Relaxed structures: GeSb2Te4

In GeSb2Te4 at 4 GPa, every Sb atom was replaced by P, Sc or Ga. Each began in the structure of GeSb2Te4, and the atoms and the lattice relaxed at 4 GPa within its symmetry.

GeP2Te4 (I-4m2), at 4 GPa, relaxed in LDA (VASP):
{"group": "I-4m2", "cell": {"a": 5.501, "c": 10.915}, "sites": [["Ge", "2a", 0, 0, 0], ["P", "2b", 0, 0, 0.5], ["P", "2d", 0, 0.5, 0.75], ["Te", "4e", 0, 0, 0.2547], ["Te", "4f", 0, 0.5, 0.0029]]}

GeSc2Te4 (I-4m2), at 4 GPa, relaxed in LDA (VASP):
{"group": "I-4m2", "cell": {"a": 5.661, "c": 11.193}, "sites": [["Ge", "2a", 0, 0, 0], ["Sc", "2b", 0, 0, 0.5], ["Sc", "2d", 0, 0.5, 0.75], ["Te", "4e", 0, 0, 0.2518], ["Te", "4f", 0, 0.5, 0.0066]]}

GeGa2Te4 (I-4m2), at 4 GPa, relaxed in LDA (VASP):
{"group": "I-4m2", "cell": {"a": 5.575, "c": 10.943}, "sites": [["Ga", "2b", 0, 0, 0.5], ["Ga", "2d", 0, 0.5, 0.75], ["Ge", "2a", 0, 0, 0], ["Te", "4e", 0, 0, 0.2521], ["Te", "4f", 0, 0.5, 0.0024]]}
